Computed properties of TaWRhNi5 (Amm2)

TaWRhNi5 was derived from TaWIrCo5 (Amm2; itself made from TaCo3 by substitution) by replacing Co by Ni, then replacing Ir by Rh.

How was it computed?
Structure relaxed by r2SCAN in our DFT code. Relaxed separately: the hybrid HSE06 (our DFT code), PBEsol (our DFT code) and the machine-learned potential MACE-MPA-0.

Computing times, on virtual CPUs of a shared AMD EPYC server
Method | k-points | One run
r2SCAN (our DFT code) | 9×8×8 | 2 min on 1 CPU
r2SCAN (VASP) | 9×8×8 | not given
PBEsol (our DFT code) | 9×8×8 | 77 s on 1 CPU
OFR2 (VASP) | 9×8×8 | not given
r2SCAN+rVV10 (our DFT code) | 9×8×8 | 68 s on 1 CPU
HSE06 (our DFT code) | 7×7×7 | 61 s on 6 CPUs
MACE-MPA-0 | n/a | under 1 s on 1 CPU
One run is the wall time to compute the 8-atom cell from scratch, at fixed geometry with those k-points, plus any analysis of its bands, orbitals and charges, which differs between methods.

The properties listed below are for a state with no moment on Ni. HSE06 tends to make a metal's bands too wide and its moments too large, so a GGA is often nearer to measurement. The density of states is a broadened average over interpolated bands, and can be 20% or more from the value at the Fermi level itself. The k-mesh alone can make changes of about 3% in the density of states, so its trend here is hardly resolved.

Where are the atoms?
The crystal is orthorhombic (Amm2). Its primitive cell in POSCAR format:
TaWRhNi5
1.0
4.2779 0 0
0 2.5721 4.4541
0 -2.5721 4.4541
Ni Ta W Rh
5 1 1 1
Direct
0 0.8379 0.8379
0 0.8248 0.3295
0 0.3295 0.8248
0.5 0.1666 0.6701
0.5 0.6701 0.1666
0.5 0.6687 0.6687
0 0.3361 0.3361
0.5 0.1663 0.1663

What is known of its stability?
At 0 K, PBEsol finds no imaginary vibration at the zone centre.

What does the calculation predict?
Property | r2SCAN | HSE06 | PBEsol | MACE-MPA-0
Formation energy (eV/atom) | −0.212 | −0.168 | −0.265 | −0.243
Volume per atom (Å³) | 12.25 | 12.17 | 12.14 | 12.60
Bulk modulus (GPa) | n/a | n/a | n/a | 227
Density of states at E_F (states/eV per atom) | 0.62 | 0.32 | 0.69 | n/a
Highest phonon at Γ (cm⁻¹) | n/a | n/a | 290 | 234

It has no band gap in r2SCAN. It has none in HSE06 either.